Si6CSn4Ge (P1)

Si6CSn4Ge was modelled from Si6CGe5 (C2; itself made from SiGe by substitution) by replacing 80% of the Ge by Sn in an ordered pattern.

Method
Our DFT code relaxed the cell in r2SCAN, with our DFT code's soft PAW datasets, plane waves to 500 eV, Gaussian smearing of 0.1 eV. A copy was also relaxed with PBEsol (our DFT code) and the machine-learned potential SevenNet-0.

Computing times, on virtual CPUs of a shared Intel Xeon server
Method | k-points | One run
r2SCAN (our DFT code) | 6×6×4 | 2 min on 8 CPUs
r2SCAN (VASP) | 6×6×4 | not given
PBEsol (our DFT code) | 6×6×4 | 3.4 min on 4 CPUs
SevenNet-0 | n/a | under 1 s on 1 CPU
One run is the wall time to compute the 12-atom cell from scratch, at fixed geometry with those k-points, plus any analysis of its bands, orbitals and charges, which differs between methods.

The formation energy's elemental references include diamond-cubic C. The density of states is a broadened average over interpolated bands, and can be 20% or more from the value at the Fermi level itself.

Structure
Triclinic, P1 (No. 1), with a = 5.633 Å, b = 6.893 Å, c = 8.019 Å, α = 73.3°, β = 90.0°, γ = 65.9°
C (0.416, 0.007, 0.492)
Si (0.344, 0.651, 0.091), (0.970, 0.322, 0.932), (0.609, 0.014, 0.696), (0.363, 0.731, 0.561), (0.080, 0.275, 0.428), (0.630, 0.005, 0.292)
Sn (0.421, 0.001, 0.999), (0.076, 0.675, 0.816), (0.749, 0.335, 0.650), (0.084, 0.668, 0.348)
Ge (0.758, 0.315, 0.194)

Properties
Property | Method and value
Band gap (eV) | r2SCAN gives 0.05, PBEsol gives 0.00
Formation energy (eV/atom) | r2SCAN gives 0.266, PBEsol gives 0.243, SevenNet-0 gives 0.261
Volume per atom (Å³) | r2SCAN gives 22.48, PBEsol gives 22.24, SevenNet-0 gives 22.62
Bulk modulus (GPa) | SevenNet-0 gives 66
Density of states within 0.4 eV of E_F (states/eV per atom) | PBEsol gives 0.11

The r2SCAN gap is so narrow that the bands may be crossed or inverted.

Stability
At 0 K, SevenNet-0 finds no imaginary vibration in a supercell of 48 atoms. In r2SCAN it is unstable against its elements.